Relaxed structures: Au6InSn2

Shear strain was applied to Au6InSn2 between [100] and [010]. The strain is the decrease of the right angle between them, in hundredths of a radian. Indices refer to the conventional cell of the ordered crystal (C2/m). Only the atoms relaxed in the strained cells.

Au6InSn2 (C2/m), +0.75% shear strain between [100] and [010], relaxed in PBEsol (VASP):
{"group": "P-1", "cell": {"a": 4.936, "b": 4.939, "c": 8.648, "alpha": 90.11, "beta": 103.07, "gamma": 119.59}, "sites": [["Au", "2i", 0.1044, 0.0524, 0.6804], ["Au", "2i", 0.2207, 0.6096, 0.2992], ["Au", "2i", 0.3307, 0.6655, 0.9811], ["In", "1a", 0, 0, 0], ["Sn", "2i", 0.4165, 0.7087, 0.6375]]}

Au6InSn2 (C2/m), +1.5% shear strain between [100] and [010], relaxed in PBEsol (VASP):
{"group": "P-1", "cell": {"a": 4.92, "b": 4.939, "c": 8.648, "alpha": 90.22, "beta": 103.06, "gamma": 119.27}, "sites": [["Au", "2i", 0.1041, 0.0521, 0.6804], ["Au", "2i", 0.221, 0.6095, 0.2991], ["Au", "2i", 0.3307, 0.6657, 0.9811], ["In", "1a", 0, 0, 0], ["Sn", "2i", 0.4162, 0.7086, 0.6375]]}

Au6InSn2 (C2/m), +2.25% shear strain between [100] and [010], relaxed in PBEsol (VASP):
{"group": "P-1", "cell": {"a": 4.904, "b": 4.94, "c": 8.648, "alpha": 90.34, "beta": 103.04, "gamma": 118.94}, "sites": [["Au", "2i", 0.1038, 0.0517, 0.6804], ["Au", "2i", 0.2214, 0.6094, 0.2991], ["Au", "2i", 0.3307, 0.6659, 0.9811], ["In", "1a", 0, 0, 0], ["Sn", "2i", 0.4158, 0.7086, 0.6374]]}
